Monoclinic AlIn5P4Sb2 from first principles

AlIn5P4Sb2 was derived from Ga3P2Sb (Cm; itself made from GaP by substitution) by replacing 83.3% of the Ga by In in an ordered pattern, then replacing Ga by Al.

Structure relaxed by r2SCAN in the program VASP. Also run on that structure: the hybrid HSE06 (VASP). Relaxed separately: PBEsol (VASP).

Computing times, on virtual CPUs of a shared Intel Xeon server
Method | k-points | One run
r2SCAN (VASP) | 8×8×3 | 3.6 min on 8 CPUs
PBEsol (VASP) | 8×8×3 | 2.6 min on 6 CPUs
MGGAC (VASP) | 8×8×3 | 3.1 min on 8 CPUs
r2SCAN+D3(BJ) (VASP) | 8×8×3 | 8.5 min on 4 CPUs
HSE12s (VASP) | 4×4×2 | 10 min on 16 CPUs
HSE06 (VASP) | 8×8×4 | 2.5 h on 16 CPUs
One run is the wall time to compute the 12-atom cell from scratch, at fixed geometry with those k-points, plus any analysis of its bands, orbitals and charges, which differs between methods. HSE06 (VASP) takes its exact exchange from every second k-point along each axis.

Spin-orbit coupling is left out of the properties listed below, though the crystal holds Sb. The formation energy's elemental references include orthorhombic P.

The crystal is monoclinic (Cm). Its primitive cell in extended XYZ format, in Å:
12
Lattice="1.0986 -4.1073 0 7.1306 4.1077 -0.0075 -2.7013 -0.7225 9.7961" pbc="T T T"
P 2.954 0.79 4.02
P 5.128 -0.829 7.223
P 1.139 -1.896 6.777
P 2.061 0.551 9.764
In 5.004 1.338 2.56
In 1.2 0.321 2.265
In -0.781 -0.209 6.247
In 3.325 -1.311 5.451
In 4.315 1.154 8.656
Al 1.604 -1.772 9.093
Sb 7.024 -0.322 3.454
Sb 2.044 -1.654 0.547

Property | Method and value
Band gap (eV) | r2SCAN gives 0.35, HSE06 gives 0.65, PBEsol gives 0.00
Formation energy (eV/atom) | r2SCAN gives −0.317, PBEsol gives −0.157
Volume per atom (Å³) | r2SCAN gives 27.59, PBEsol gives 27.21
Harmonic-mean electron mass (m_e) | r2SCAN gives 0.069

In r2SCAN the conduction edge is mainly In s and P s. MGGAC in the program VASP disagrees on the band gap, giving 1.01 eV.

At 0 K, the machine-learned potential MACE-MPA-0 finds no imaginary vibration in a supercell of 24 atoms.